Relaxed structures: MnGaGe

In MnGaGe, one Ge atom in 8 was replaced by Zn, Pb or Bi. All runs used one cell of 24 atoms, in which the atoms and the lattice relaxed.

MnGaGe (P4/nmm), spin-polarized, relaxed in r2SCAN (GPAW) (doubtful):
{"group": "P4/nmm", "origin": 2, "cell": {"a": 3.926, "c": 5.906}, "sites": [["Ga", "2c", 0.25, 0.25, 0.2985], ["Ge", "2c", 0.25, 0.25, 0.7175], ["Mn", "2a", 0.25, 0.75, 0]]}

Zn substituting for Ge in MnGaGe (P4/nmm), 1 in 8, spin-polarized, relaxed in PBEsol (our DFT code):
{"group": "I4mm", "cell": {"a": 7.705, "c": 11.649}, "sites": [["Ga", "2a", 0, 0, 0.1498], ["Ga", "2a", 0, 0, 0.6442], ["Ga", "4b", 0, 0.5, 0.1481], ["Ga", "8c", 0.241, 0.241, 0.3528], ["Ge", "2a", 0, 0, 0.8581], ["Ge", "4b", 0, 0.5, 0.3614], ["Ge", "8c", 0.2485, 0.2485, 0.1392], ["Mn", "8d", 0, 0.2487, 0.998], ["Mn", "8d", 0, 0.2539, 0.5024], ["Zn", "2a", 0, 0, 0.3592]]}

Pb substituting for Ge in MnGaGe (P4/nmm), 1 in 8, spin-polarized, relaxed in PBEsol (our DFT code):
{"group": "I4mm", "cell": {"a": 7.842, "c": 11.598}, "sites": [["Ga", "2a", 0, 0, 0.1221], ["Ga", "2a", 0, 0, 0.6445], ["Ga", "4b", 0, 0.5, 0.1504], ["Ga", "8c", 0.2436, 0.2436, 0.8562], ["Ge", "2a", 0, 0, 0.8652], ["Ge", "4b", 0, 0.5, 0.3626], ["Ge", "8c", 0.2499, 0.2499, 0.6387], ["Mn", "8d", 0, 0.2577, 0.5038], ["Mn", "8d", 0, 0.2583, 0.0003], ["Pb", "2a", 0, 0, 0.3458]]}

Pb substituting for Ge in MnGaGe (P4/nmm), 1 in 8, spin-polarized, relaxed in r2SCAN (GPAW) (doubtful):
{"group": "I4mm", "cell": {"a": 8.203, "c": 11.869}, "sites": [["Ga", "2a", 0, 0, 0.1287], ["Ga", "2a", 0, 0, 0.6459], ["Ga", "4b", 0, 0.5, 0.1516], ["Ga", "8c", 0.2445, 0.2445, 0.8532], ["Ge", "2a", 0, 0, 0.8588], ["Ge", "4b", 0, 0.5, 0.3617], ["Ge", "8c", 0.2499, 0.2499, 0.1405], ["Mn", "8d", 0, 0.2534, 0.9995], ["Mn", "8d", 0, 0.2578, 0.5048], ["Pb", "2a", 0, 0, 0.3484]]}

Bi substituting for Ge in MnGaGe (P4/nmm), 1 in 8, spin-polarized, relaxed in PBEsol (our DFT code):
{"group": "I4mm", "cell": {"a": 7.879, "c": 11.533}, "sites": [["Bi", "2a", 0, 0, 0.347], ["Ga", "2a", 0, 0, 0.1161], ["Ga", "2a", 0, 0, 0.6466], ["Ga", "4b", 0, 0.5, 0.15], ["Ga", "8c", 0.2407, 0.2407, 0.8564], ["Ge", "2a", 0, 0, 0.8687], ["Ge", "4b", 0, 0.5, 0.3632], ["Ge", "8c", 0.25, 0.25, 0.1381], ["Mn", "8d", 0, 0.2563, 0.5036], ["Mn", "8d", 0, 0.2603, 0.0008]]}

Bi substituting for Ge in MnGaGe (P4/nmm), 1 in 8, spin-polarized, relaxed in r2SCAN (GPAW) (doubtful):
{"group": "I4mm", "cell": {"a": 8.21, "c": 11.891}, "sites": [["Bi", "2a", 0, 0, 0.3491], ["Ga", "2a", 0, 0, 0.1245], ["Ga", "2a", 0, 0, 0.6465], ["Ga", "4b", 0, 0.5, 0.152], ["Ga", "8c", 0.2412, 0.2412, 0.8527], ["Ge", "2a", 0, 0, 0.8595], ["Ge", "4b", 0, 0.5, 0.3615], ["Ge", "8c", 0.2496, 0.2496, 0.1405], ["Mn", "8d", 0, 0.2547, 0.9997], ["Mn", "8d", 0, 0.2583, 0.5054]]}
